Crystal record: RuMo5N6 (P-3m1)

RuMo5N6 was modelled from WMo5N6 (P-3m1; itself made from MoN by substitution) by replacing W by Ru.

We optimised the atoms and lattice with plane-wave PBE in Quantum ESPRESSO, keeping the symmetry. For comparison we relaxed it with the machine-learned potential PET-OMat-S.

Computing times, on virtual CPUs of a shared server
Method | k-points | One run
PBE (Quantum ESPRESSO) | 14×14×2 | 4.1 min on 8 CPUs
r2SCAN (VASP) | 14×14×2 | not given
PET-OMat-S | n/a | under 1 s on 1 CPU
One run is the wall time to compute the 12-atom cell from scratch, at fixed geometry with those k-points, plus any analysis of its bands, orbitals and charges, which differs between methods.

A machine-learned potential finds that this structure, once disturbed, distorts and gains at least 12 meV per atom. The density of states is a broadened average over interpolated bands, and can be 20% or more from the value at the Fermi level itself.

data_RuMo5N6
_symmetry_space_group_name_H-M 'P-3m1'
_symmetry_Int_Tables_number 164
_cell_length_a 2.863
_cell_length_b 2.863
_cell_length_c 16.916
_cell_angle_alpha 90
_cell_angle_beta 90
_cell_angle_gamma 120
loop_
_atom_site_label
_atom_site_fract_x
_atom_site_fract_y
_atom_site_fract_z
N1 0.6667 0.3333 0.0835
N2 0.3333 0.6667 0.249
N3 0.6667 0.3333 0.4161
Mo1 0 0 0.1642
Mo2 0 0 0.3319
Mo3 0 0 0.5
Ru1 0 0 0

Property | Method and value
Formation energy (eV/atom) | PBE gives −0.239, PET-OMat-S gives −0.307
Volume per atom (Å³) | PBE gives 10.01, PET-OMat-S gives 10.01
Bulk modulus (GPa) | PET-OMat-S gives 328
Density of states within 0.4 eV of E_F (states/eV per atom) | PBE gives 0.61

It has no band gap in PBE, and the states at the Fermi level are mainly Mo d and Ru d.

At 0 K, PET-OMat-S finds it unstable, with imaginary vibration in a supercell of 48 atoms (down to 133i cm⁻¹).